Relaxed structures: SrNi2Si2

Biaxial strain was applied to SrNi2Si2 in the (001) plane. Positive strain is tensile. Indices refer to the conventional cell of the ordered crystal (I4/mmm). The atoms and the rest of the lattice relaxed, so that the only stress is the imposed one.

SrNi2Si2 (I4/mmm), relaxed in optB88-vdW (VASP):
{"group": "I4/mmm", "cell": {"a": 4.098, "c": 10.047}, "sites": [["Ni", "4d", 0, 0.5, 0.25], ["Si", "4e", 0, 0, 0.3591], ["Sr", "2a", 0, 0, 0]]}

SrNi2Si2 (I4/mmm), relaxed in MS0 (VASP):
{"group": "I4/mmm", "cell": {"a": 4.049, "c": 10.079}, "sites": [["Ni", "4d", 0, 0.5, 0.25], ["Si", "4e", 0, 0, 0.3579], ["Sr", "2a", 0, 0, 0]]}

SrNi2Si2 (I4/mmm), relaxed in HSE12s (our DFT code):
{"group": "I4/mmm", "cell": {"a": 4.097, "c": 10.085}, "sites": [["Ni", "4d", 0, 0.5, 0.25], ["Si", "4e", 0, 0, 0.3459], ["Sr", "2a", 0, 0, 0]]}

SrNi2Si2 (I4/mmm), -1.2% biaxial strain in the (001) plane, relaxed in r2SCAN (our DFT code):
{"group": "I4/mmm", "cell": {"a": 4.0, "c": 10.368}, "sites": [["Ni", "4d", 0, 0.5, 0.25], ["Si", "4e", 0, 0, 0.3553], ["Sr", "2a", 0, 0, 0]]}

SrNi2Si2 (I4/mmm), -1.2% biaxial strain in the (001) plane, relaxed in PBEsol (our DFT code):
{"group": "I4/mmm", "cell": {"a": 3.985, "c": 10.058}, "sites": [["Ni", "4d", 0, 0.5, 0.25], ["Si", "4e", 0, 0, 0.3614], ["Sr", "2a", 0, 0, 0]]}

SrNi2Si2 (I4/mmm), -1.2% biaxial strain in the (001) plane, relaxed in MS0 (VASP):
{"group": "I4/mmm", "cell": {"a": 4.0, "c": 10.283}, "sites": [["Ni", "4d", 0, 0.5, 0.25], ["Si", "4e", 0, 0, 0.3568], ["Sr", "2a", 0, 0, 0]]}

SrNi2Si2 (I4/mmm), -1.2% biaxial strain in the (001) plane, relaxed in HSE06 (our DFT code):
{"group": "I4/mmm", "cell": {"a": 4.045, "c": 10.191}, "sites": [["Ni", "4d", 0, 0.5, 0.25], ["Si", "4e", 0, 0, 0.3502], ["Sr", "2a", 0, 0, 0]]}

SrNi2Si2 (I4/mmm), -2.4% biaxial strain in the (001) plane, relaxed in r2SCAN (our DFT code):
{"group": "I4/mmm", "cell": {"a": 3.951, "c": 10.54}, "sites": [["Ni", "4d", 0, 0.5, 0.25], ["Si", "4e", 0, 0, 0.3554], ["Sr", "2a", 0, 0, 0]]}

SrNi2Si2 (I4/mmm), -2.4% biaxial strain in the (001) plane, relaxed in PBEsol (our DFT code):
{"group": "I4/mmm", "cell": {"a": 3.937, "c": 10.215}, "sites": [["Ni", "4d", 0, 0.5, 0.25], ["Si", "4e", 0, 0, 0.3616], ["Sr", "2a", 0, 0, 0]]}

SrNi2Si2 (I4/mmm), -2.4% biaxial strain in the (001) plane, relaxed in MS0 (VASP):
{"group": "I4/mmm", "cell": {"a": 3.952, "c": 10.461}, "sites": [["Ni", "4d", 0, 0.5, 0.25], ["Si", "4e", 0, 0, 0.3566], ["Sr", "2a", 0, 0, 0]]}

SrNi2Si2 (I4/mmm), -2.4% biaxial strain in the (001) plane, relaxed in HSE06 (our DFT code):
{"group": "I4/mmm", "cell": {"a": 3.996, "c": 10.388}, "sites": [["Ni", "4d", 0, 0.5, 0.25], ["Si", "4e", 0, 0, 0.3512], ["Sr", "2a", 0, 0, 0]]}

SrNi2Si2 (I4/mmm), -3.6% biaxial strain in the (001) plane, relaxed in r2SCAN (our DFT code):
{"group": "I4/mmm", "cell": {"a": 3.903, "c": 10.75}, "sites": [["Ni", "4d", 0, 0.5, 0.25], ["Si", "4e", 0, 0, 0.3554], ["Sr", "2a", 0, 0, 0]]}

SrNi2Si2 (I4/mmm), -3.6% biaxial strain in the (001) plane, relaxed in PBEsol (our DFT code):
{"group": "I4/mmm", "cell": {"a": 3.888, "c": 10.401}, "sites": [["Ni", "4d", 0, 0.5, 0.25], ["Si", "4e", 0, 0, 0.3618], ["Sr", "2a", 0, 0, 0]]}

SrNi2Si2 (I4/mmm), -3.6% biaxial strain in the (001) plane, relaxed in optB88-vdW (VASP):
{"group": "I4/mmm", "cell": {"a": 3.951, "c": 10.561}, "sites": [["Ni", "4d", 0, 0.5, 0.25], ["Si", "4e", 0, 0, 0.3591], ["Sr", "2a", 0, 0, 0]]}

SrNi2Si2 (I4/mmm), -3.6% biaxial strain in the (001) plane, relaxed in MS0 (VASP):
{"group": "I4/mmm", "cell": {"a": 3.903, "c": 10.645}, "sites": [["Ni", "4d", 0, 0.5, 0.25], ["Si", "4e", 0, 0, 0.3566], ["Sr", "2a", 0, 0, 0]]}

SrNi2Si2 (I4/mmm), -3.6% biaxial strain in the (001) plane, relaxed in HSE06 (our DFT code):
{"group": "I4/mmm", "cell": {"a": 3.947, "c": 10.53}, "sites": [["Ni", "4d", 0, 0.5, 0.25], ["Si", "4e", 0, 0, 0.354], ["Sr", "2a", 0, 0, 0]]}

SrNi2Si2 (I4/mmm), -3.6% biaxial strain in the (001) plane, relaxed in HSE12s (our DFT code):
{"group": "I4/mmm", "cell": {"a": 3.949, "c": 10.602}, "sites": [["Ni", "4d", 0, 0.5, 0.25], ["Si", "4e", 0, 0, 0.3485], ["Sr", "2a", 0, 0, 0]]}

SrNi2Si2 (I4/mmm), -3.6% biaxial strain in the (001) plane, other dimensions held, relaxed in r2SCAN (our DFT code):
{"group": "I4/mmm", "cell": {"a": 3.903, "c": 10.215}, "sites": [["Ni", "4d", 0, 0.5, 0.25], ["Si", "4e", 0, 0, 0.3614], ["Sr", "2a", 0, 0, 0]]}

SrNi2Si2 (I4/mmm), -3.6% biaxial strain in the (001) plane, other dimensions held, relaxed in PBEsol (our DFT code):
{"group": "I4/mmm", "cell": {"a": 3.888, "c": 9.921}, "sites": [["Ni", "4d", 0, 0.5, 0.25], ["Si", "4e", 0, 0, 0.3661], ["Sr", "2a", 0, 0, 0]]}

SrNi2Si2 (I4/mmm), -3.6% biaxial strain in the (001) plane, other dimensions held, relaxed in MS0 (VASP):
{"group": "I4/mmm", "cell": {"a": 3.903, "c": 10.075}, "sites": [["Ni", "4d", 0, 0.5, 0.25], ["Si", "4e", 0, 0, 0.364], ["Sr", "2a", 0, 0, 0]]}

SrNi2Si2 (I4/mmm), -3.6% biaxial strain in the (001) plane, other dimensions held, relaxed in HSE06 (our DFT code):
{"group": "I4/mmm", "cell": {"a": 3.947, "c": 10.059}, "sites": [["Ni", "4d", 0, 0.5, 0.25], ["Si", "4e", 0, 0, 0.361], ["Sr", "2a", 0, 0, 0]]}
